Relaxed structures: ZrMo2O8

The amount of Nb in a sheet of ZrMo2O8 was varied, by putting it in place of one Mo atom in cells of 33 and 22 atoms. In each cell the atoms and the in-plane lattice relaxed.

A sheet of ZrMo2O8, relaxed in PBE (VASP):
11
Lattice="5.9358 0 0 -2.9679 5.1406 0 0 0 19.9289" pbc="T T F"
O 2.968 1.714 6.478
Mo 2.968 1.714 8.172
O 1.49 0.86 8.771
O 4.446 0.86 8.771
O 2.968 3.42 8.771
Zr 0 0 9.964
O 0 1.72 11.158
O -1.478 4.28 11.158
O 1.478 4.28 11.158
Mo 0 3.427 11.757
O 0 3.427 13.451

Nb substituting for Mo in a sheet of ZrMo2O8, 16.7% Nb, spin-polarized, relaxed in PBE (VASP):
33
Lattice="0 10.307 0 -8.9261 -5.1535 0 0 0 19.9289" pbc="T T F"
O -5.966 -3.427 6.472
O -2.96 1.727 6.472
O 0 6.853 6.472
Mo -5.955 -3.433 8.167
Mo -2.971 1.72 8.167
Mo 0 6.866 8.167
O -4.45 0.866 8.748
O -4.476 6.02 8.748
O 0 8.574 8.748
O -7.433 -4.287 8.772
O -5.954 -1.726 8.772
O -7.447 0.86 8.772
O -1.493 0.866 8.772
O -2.972 3.428 8.772
O -1.479 6.013 8.772
Zr -5.952 -0.001 9.96
Zr 0 0.001 9.96
Zr -2.974 5.153 9.96
O -4.437 -0.841 11.144
O -5.922 1.731 11.144
O -7.441 4.263 11.144
O -4.489 4.313 11.144
O -3.004 6.885 11.144
O -1.485 9.416 11.144
O -7.399 -0.836 11.175
O 0 1.672 11.175
O -1.527 4.317 11.175
Mo -2.975 -1.718 11.744
Mo -5.951 3.436 11.744
Nb 0 3.436 11.784
O -2.975 -1.718 13.44
O -5.951 3.436 13.44
O 0 3.436 13.608

Nb substituting for Mo in a sheet of ZrMo2O8, 25% Nb, spin-polarized, relaxed in PBE (VASP):
22
Lattice="0 10.3322 0 -5.9396 0 0 0 0 19.9289" pbc="T T F"
O -2.97 1.716 6.48
O 0 6.88 6.456
Mo -2.97 1.738 8.173
Mo 0 6.888 8.15
O -2.97 3.448 8.748
O -4.465 6.039 8.75
O -1.475 6.039 8.75
O 0 8.607 8.745
O -4.453 0.894 8.782
O -1.486 0.894 8.782
Zr 0 10.308 9.935
Zr -2.97 5.167 9.966
O -2.97 6.917 11.136
O -4.45 9.469 11.145
O -1.49 9.469 11.145
O 0 1.681 11.193
O -4.44 4.331 11.153
O -1.5 4.331 11.153
Mo -2.97 8.615 11.741
Nb 0 3.436 11.766
O -2.97 8.607 13.437
O 0 3.348 13.633
